Orthorhombic Mg3Y2Cu2 from first principles

The starting structure is a calculated one from the Alexandria database (agm003258071).

We optimised the atoms and lattice with plane-wave r2SCAN in our DFT code, keeping the symmetry. For comparison we relaxed it with the hybrid HSE06 (our DFT code), PBEsol (our DFT code) and the hybrid HISS+SOC (our DFT code).

Computing times, on virtual CPUs of a shared AMD EPYC server
Method | k-points | One run
r2SCAN (our DFT code) | 10×8×8 | 91 s on 1 CPU
r2SCAN (VASP) | 10×8×8 | not given
PBEsol (our DFT code) | 10×8×8 | 60 s on 1 CPU
rMS-RPBEl (VASP) | 10×8×8 | not given
r2SCAN+rVV10 (our DFT code) | 10×8×8 | 62 s on 1 CPU
HSE06 (our DFT code) | 8×7×7 | 51 s on 8 CPUs
HISS+SOC (our DFT code) | 8×7×7 | 3 min on 16 CPUs
One run is the wall time to compute the 7-atom cell from scratch, at fixed geometry with those k-points, plus any analysis of its bands, orbitals and charges, which differs between methods.

HSE06 tends to make a metal's bands too wide and its moments too large, so a GGA is often nearer to measurement. HISS+SOC tends to make a metal's bands too wide and its moments too large, so a GGA is often nearer to measurement. HISS is a doubly range-separated hybrid on PBE, with exact exchange only at middle range. The density of states is a broadened average over interpolated bands, and can be 20% or more from the value at the Fermi level itself.

Formation energy (eV/atom): r2SCAN gives −0.170, HSE06 gives −0.167, PBEsol gives −0.165
Volume per atom (Å³): r2SCAN gives 22.32, HSE06 gives 22.48, PBEsol gives 21.74, HISS+SOC gives 22.60
Density of states within 0.4 eV of E_F (states/eV per atom): r2SCAN gives 0.63, HSE06 gives 0.49, PBEsol gives 0.68, HISS+SOC gives 0.46

It has no band gap in r2SCAN. It has none in HSE06 or HISS+SOC either.

At 0 K, PBEsol finds almost no stiffness against one strain.

The crystal is orthorhombic (Cmmm). Its primitive cell in extended XYZ format, in Å:
7
Lattice="0 0 -3.5372 -4.2756 0 0 -2.1378 10.3315 0" pbc="T T T"
Mg 0 0 0
Mg -4.276 8.707 -1.769
Mg -2.138 1.625 -1.769
Cu -4.276 5.891 -1.769
Cu -2.138 4.44 -1.769
Y -4.276 3.606 0
Y -2.138 6.725 0